Relaxed structures: Pt3Al

In Pt3Al, a fraction x of the Al atoms was replaced by Ga. Every composition used one cell of 16 atoms with 4 of these sites, and the atoms and the lattice relaxed.

Pt3Al (I4/mcm), relaxed in r2SCAN (VASP):
{"group": "I4/mcm", "cell": {"a": 5.479, "c": 7.874}, "sites": [["Al", "4b", 0, 0.5, 0.25], ["Pt", "4a", 0, 0, 0.25], ["Pt", "8h", 0.2103, 0.2897, 0]]}

Pt12Al3Ga (P-42m), relaxed in PBEsol (VASP):
{"group": "P-42m", "cell": {"a": 5.465, "c": 7.818}, "sites": [["Al", "1a", 0, 0, 0], ["Al", "1b", 0.5, 0.5, 0.5], ["Al", "1d", 0.5, 0.5, 0], ["Ga", "1c", 0, 0, 0.5], ["Pt", "2e", 0, 0.5, 0], ["Pt", "2f", 0, 0.5, 0.5], ["Pt", "4n", 0.218, 0.218, 0.7509], ["Pt", "4n", 0.2832, 0.2832, 0.2486]]}

Pt6AlGa (I-42m), relaxed in r2SCAN (VASP):
{"group": "I-42m", "cell": {"a": 5.492, "c": 7.897}, "sites": [["Al", "2a", 0, 0, 0], ["Ga", "2b", 0, 0, 0.5], ["Pt", "4c", 0, 0.5, 0], ["Pt", "8i", 0.2082, 0.2082, 0.7498]]}

Pt6AlGa (I-42m), relaxed in PBEsol (VASP):
{"group": "I-42m", "cell": {"a": 5.468, "c": 7.837}, "sites": [["Al", "2a", 0, 0, 0], ["Ga", "2b", 0, 0, 0.5], ["Pt", "4c", 0, 0.5, 0], ["Pt", "8i", 0.2151, 0.2151, 0.7495]]}

Pt12AlGa3 (P-42m), relaxed in PBEsol (VASP):
{"group": "P-42m", "cell": {"a": 5.474, "c": 7.845}, "sites": [["Al", "1b", 0.5, 0.5, 0.5], ["Ga", "1a", 0, 0, 0], ["Ga", "1c", 0, 0, 0.5], ["Ga", "1d", 0.5, 0.5, 0], ["Pt", "2e", 0, 0.5, 0], ["Pt", "2f", 0, 0.5, 0.5], ["Pt", "4n", 0.215, 0.215, 0.7485], ["Pt", "4n", 0.2863, 0.2863, 0.251]]}

Pt3Ga (I4/mcm), relaxed in r2SCAN (VASP):
{"group": "I4/mcm", "cell": {"a": 5.508, "c": 7.914}, "sites": [["Ga", "4b", 0, 0.5, 0.25], ["Pt", "4a", 0, 0, 0.25], ["Pt", "8h", 0.2074, 0.2926, 0]]}
